Tetragonal Pb2CaSbBr2Cl from first principles

This crystal was modelled from Sr2CaSbBr3 (P4/mmm) by replacing 33.3% of the Br by Cl in an ordered pattern, then replacing Sr by Pb.

Method
We optimised the atoms and lattice with plane-wave r2SCAN in our DFT code, keeping the symmetry. For comparison we relaxed it with the hybrid HSE06 (our DFT code), PBEsol (our DFT code) and the machine-learned potential PET-OMAD-S.

Computing times, on virtual CPUs of a shared AMD EPYC server
Method | k-points | One run
r2SCAN (our DFT code) | 6×6×6 | 54 s on 1 CPU
r2SCAN (VASP) | 6×6×6 | not given
PBEsol (our DFT code) | 6×6×6 | 36 s on 1 CPU
r2SCAN+SOC (our DFT code) | 6×6×6 | 66 s on 2 CPUs
MS1 (VASP) | 6×6×6 | not given
HSE06 (our DFT code) | 6×6×6 | 66 s on 6 CPUs
HISS (our DFT code) | 6×6×6 | 56 s on 6 CPUs
PET-OMAD-S | n/a | under 1 s on 1 CPU
One run is the wall time to compute the 7-atom cell from scratch, at fixed geometry with those k-points, plus any analysis of its bands, orbitals and charges, which differs between methods.

The formation energy's elemental references include the Br2 molecule. HSE06 tends to make a metal's bands too wide and its moments too large, so a GGA is often nearer to measurement. The density of states is a broadened average over interpolated bands, and can be 20% or more from the value at the Fermi level itself.

Properties
Property | r2SCAN | HSE06 | PBEsol | PET-OMAD-S
Formation energy (eV/atom) | −1.165 | −1.045 | −1.001 | −0.989
Volume per atom (Å³) | 34.17 | 34.38 | 32.88 | 32.82
Bulk modulus (GPa) | n/a | 32 | 35 | 33
Density of states at E_F (states/eV per atom) | 0.12 | 0.09 | 0.13 | n/a
Shear modulus (GPa) | n/a | 14 | 14 | 14
Debye temperature from elasticity (K) | n/a | 169 | 165 | 165
Highest phonon at Γ (cm⁻¹) | 192 | 193 | 195 | 199

It has no band gap in r2SCAN, and the states at the Fermi level are mainly Pb p and Sb p. It has none in HSE06 or HISS either.

Stability
At 0 K, r2SCAN finds no imaginary vibration at the zone centre, though HSE06 finds a vibration that is very soft or unstable.

Structure
Tetragonal, P4/mmm (No. 123), with a = 6.155 Å, c = 6.314 Å
Ca 1a (0, 0, 0)
Cl 1d (1/2, 1/2, 1/2)
Br 2f (0, 1/2, 0)
Pb 2e (0, 1/2, 1/2)
Sb 1b (0, 0, 1/2)